Relaxed structures: Mg3RhAl3Si2

In Mg3RhAl3Si2, every Rh atom was replaced by Cu, Pt or Au. Each began in the structure of Mg3RhAl3Si2, and the atoms and the lattice relaxed within its symmetry.

Mg3RhAl3Si2 (P-62m), relaxed in rVV10 (VASP):
{"group": "P-62m", "cell": {"a": 6.719, "c": 3.995}, "sites": [["Al", "3g", 0, 0.2467, 0.5], ["Mg", "3f", 0, 0.5949, 0], ["Rh", "1a", 0, 0, 0], ["Si", "2d", "1/3", "2/3", 0.5]]}

Mg3RhAl3Si2 (P-62m), relaxed in TM (VASP):
{"group": "P-62m", "cell": {"a": 6.631, "c": 3.927}, "sites": [["Al", "3g", 0, 0.246, 0.5], ["Mg", "3f", 0, 0.5919, 0], ["Rh", "1a", 0, 0, 0], ["Si", "2d", "1/3", "2/3", 0.5]]}

Mg3RhAl3Si2 (P-62m), relaxed in LDA (SIESTA):
{"group": "P-62m", "cell": {"a": 6.621, "c": 3.93}, "sites": [["Al", "3g", 0, 0.2454, 0.5], ["Mg", "3f", 0, 0.5957, 0], ["Rh", "1a", 0, 0, 0], ["Si", "2d", "1/3", "2/3", 0.5]]}

Mg3CuAl3Si2 (P-62m), relaxed in PBEsol (our DFT code):
{"group": "P-62m", "cell": {"a": 6.624, "c": 3.974}, "sites": [["Al", "3g", 0, 0.2432, 0.5], ["Cu", "1a", 0, 0, 0], ["Mg", "3f", 0, 0.5962, 0], ["Si", "2d", "1/3", "2/3", 0.5]]}

Mg3CuAl3Si2 (P-62m), relaxed in rVV10 (VASP):
{"group": "P-62m", "cell": {"a": 6.677, "c": 4.02}, "sites": [["Al", "3g", 0, 0.2446, 0.5], ["Cu", "1a", 0, 0, 0], ["Mg", "3f", 0, 0.5969, 0], ["Si", "2d", "1/3", "2/3", 0.5]]}

Mg3CuAl3Si2 (P-62m), relaxed in TM (VASP):
{"group": "P-62m", "cell": {"a": 6.578, "c": 3.951}, "sites": [["Al", "3g", 0, 0.2435, 0.5], ["Cu", "1a", 0, 0, 0], ["Mg", "3f", 0, 0.5937, 0], ["Si", "2d", "1/3", "2/3", 0.5]]}

Mg3CuAl3Si2 (P-62m), relaxed in LDA (SIESTA):
{"group": "P-62m", "cell": {"a": 6.569, "c": 3.955}, "sites": [["Al", "3g", 0, 0.2431, 0.5], ["Cu", "1a", 0, 0, 0], ["Mg", "3f", 0, 0.5974, 0], ["Si", "2d", "1/3", "2/3", 0.5]]}

Mg3PtAl3Si2 (P-62m), relaxed in PBEsol (our DFT code):
{"group": "P-62m", "cell": {"a": 6.692, "c": 3.96}, "sites": [["Al", "3g", 0, 0.2476, 0.5], ["Mg", "3f", 0, 0.595, 0], ["Pt", "1a", 0, 0, 0], ["Si", "2d", "1/3", "2/3", 0.5]]}

Mg3PtAl3Si2 (P-62m), relaxed in rVV10 (VASP):
{"group": "P-62m", "cell": {"a": 6.731, "c": 4.033}, "sites": [["Al", "3g", 0, 0.2495, 0.5], ["Mg", "3f", 0, 0.594, 0], ["Pt", "1a", 0, 0, 0], ["Si", "2d", "1/3", "2/3", 0.5]]}

Mg3PtAl3Si2 (P-62m), relaxed in TM (VASP):
{"group": "P-62m", "cell": {"a": 6.639, "c": 3.958}, "sites": [["Al", "3g", 0, 0.2477, 0.5], ["Mg", "3f", 0, 0.5916, 0], ["Pt", "1a", 0, 0, 0], ["Si", "2d", "1/3", "2/3", 0.5]]}

Mg3PtAl3Si2 (P-62m), relaxed in LDA (SIESTA):
{"group": "P-62m", "cell": {"a": 6.636, "c": 3.96}, "sites": [["Al", "3g", 0, 0.2479, 0.5], ["Mg", "3f", 0, 0.595, 0], ["Pt", "1a", 0, 0, 0], ["Si", "2d", "1/3", "2/3", 0.5]]}

Mg3AuAl3Si2 (P-62m), relaxed in PBEsol (our DFT code):
{"group": "P-62m", "cell": {"a": 6.69, "c": 4.06}, "sites": [["Al", "3g", 0, 0.2521, 0.5], ["Au", "1a", 0, 0, 0], ["Mg", "3f", 0, 0.589, 0], ["Si", "2d", "1/3", "2/3", 0.5]]}

Mg3AuAl3Si2 (P-62m), relaxed in rVV10 (VASP):
{"group": "P-62m", "cell": {"a": 6.76, "c": 4.106}, "sites": [["Al", "3g", 0, 0.2557, 0.5], ["Au", "1a", 0, 0, 0], ["Mg", "3f", 0, 0.5889, 0], ["Si", "2d", "1/3", "2/3", 0.5]]}

Mg3AuAl3Si2 (P-62m), relaxed in TM (VASP):
{"group": "P-62m", "cell": {"a": 6.644, "c": 4.045}, "sites": [["Al", "3g", 0, 0.2518, 0.5], ["Au", "1a", 0, 0, 0], ["Mg", "3f", 0, 0.5862, 0], ["Si", "2d", "1/3", "2/3", 0.5]]}

Mg3AuAl3Si2 (P-62m), relaxed in LDA (SIESTA):
{"group": "P-62m", "cell": {"a": 6.647, "c": 4.042}, "sites": [["Al", "3g", 0, 0.2528, 0.5], ["Au", "1a", 0, 0, 0], ["Mg", "3f", 0, 0.59, 0], ["Si", "2d", "1/3", "2/3", 0.5]]}
